Computed properties of ScInGa2Se6 (R3)

ScInGa2Se6 was built from ScInGa2O6 (R3; itself made from In2O3 by substitution) by replacing O by Se.

PBEsol: plane-wave DFT (VASP), gave the structure
SCAN: meta-GGA DFT (GPAW), at the PBEsol geometry

Computing times, on virtual CPUs of a shared server
Method | k-points | One run
PBEsol (VASP) | 5×5×5 | not given
SCAN (GPAW) | 5×5×5 | 10 min on 8 CPUs
One run is the wall time to compute the 10-atom cell from scratch, at fixed geometry with those k-points, plus any analysis of its bands, orbitals and charges, which differs between methods.

In PBEsol, the valence edge lies off the points of symmetry and was only roughly located, which at times puts the hole mass 10% or more off.

The crystal is trigonal (R3). Its primitive cell in POSCAR format:
ScInGa2Se6
1.0
3.3193 -1.9164 -6.0109
-3.3193 -1.9164 -6.0109
0 3.8328 -6.0109
Se Sc Ga In
6 1 2 1
Direct
0.2604 0.946 0.5572
0.5572 0.2604 0.946
0.946 0.5572 0.2604
0.7282 0.0578 0.4606
0.0578 0.4606 0.7282
0.4606 0.7282 0.0578
0.8521 0.8521 0.8521
0.3461 0.3461 0.3461
0.6492 0.6492 0.6492
0.1425 0.1425 0.1425

Sc has 6 Se at 2.65 to 2.72 Å; In has 6 Se at 2.67 to 2.86 Å; Ga has 6 Se at 2.54 to 2.68 Å.

Method | Band gap (eV) | Formation energy (eV/atom) | Volume per atom (Å³) | Harmonic-mean hole mass (m_e)
PBEsol | 0.53 | −0.712 | 22.94 | 0.66
SCAN | 0.90 | n/a | n/a | n/a

In PBEsol the gap is indirect; the valence edge is mainly Se p. The machine-learned potential SevenNet-0 has no result, as it relaxes the crystal to another structure.